MoPtGe (Pnma)

MoPtGe was modelled from TiPtGe (Pnma) by replacing Ti by Mo.

r2SCAN: meta-GGA DFT (our DFT code), gave the structure
HSE06: hybrid DFT (our DFT code), relaxed for itself
PBEsol: plane-wave DFT (our DFT code), relaxed for itself

Computing times, on virtual CPUs of a shared Intel Xeon server
Method | k-points | One run
r2SCAN (our DFT code) | 5×8×4 | 2.2 min on 1 CPU
PBEsol (our DFT code) | 5×8×4 | 93 s on 1 CPU
SCAN+rVV10 (VASP) | 5×8×4 | not given
r2SCAN+SOC (our DFT code) | 5×8×4 | 2.9 min on 2 CPUs
HSE03+SOC (our DFT code) | 5×8×4 | 4.9 min on 16 CPUs
HSE06 (our DFT code) | 5×8×4 | 84 s on 8 CPUs
One run is the wall time to compute the 12-atom cell from scratch, at fixed geometry with those k-points, plus any analysis of its bands, orbitals and charges, which differs between methods.

HSE06 tends to make a metal's bands too wide and its moments too large, so a GGA is often nearer to measurement. The density of states is a broadened average over interpolated bands, and can be 20% or more from the value at the Fermi level itself.

The crystal is orthorhombic (Pnma). Its primitive cell in fractional coordinates:
a, b, c = 5.976, 4.095, 7.459 Å; α, β, γ = 90°, 90°, 90°
Mo 0.5305 0.25 0.6854
Mo 0.4695 0.75 0.3146
Mo 0.9695 0.75 0.1854
Mo 0.0305 0.25 0.8146
Ge 0.7338 0.25 0.3868
Ge 0.2662 0.75 0.6132
Ge 0.7662 0.75 0.8868
Ge 0.2338 0.25 0.1132
Pt 0.6482 0.25 0.0671
Pt 0.3518 0.75 0.9329
Pt 0.8518 0.75 0.5671
Pt 0.1482 0.25 0.4329

Property | Method and value
Formation energy (eV/atom) | r2SCAN gives −0.174, HSE06 gives −0.247, PBEsol gives −0.223
Volume per atom (Å³) | r2SCAN gives 15.21, HSE06 gives 15.04, PBEsol gives 14.97
Bulk modulus (GPa) | r2SCAN gives 227, PBEsol gives 233
Density of states within 0.4 eV of E_F (states/eV per atom) | r2SCAN gives 0.67, HSE06 gives 0.44, PBEsol gives 0.74
Shear modulus (GPa) | r2SCAN gives 76, PBEsol gives 77

It has no band gap in r2SCAN, and the states at the Fermi level are mainly Mo d. It has none in HSE03+SOC or HSE06 either. The machine-learned potential PET-OMat-S disagrees on the shear modulus, giving 47 GPa.

At 0 K, PBEsol finds no imaginary vibration at the zone centre.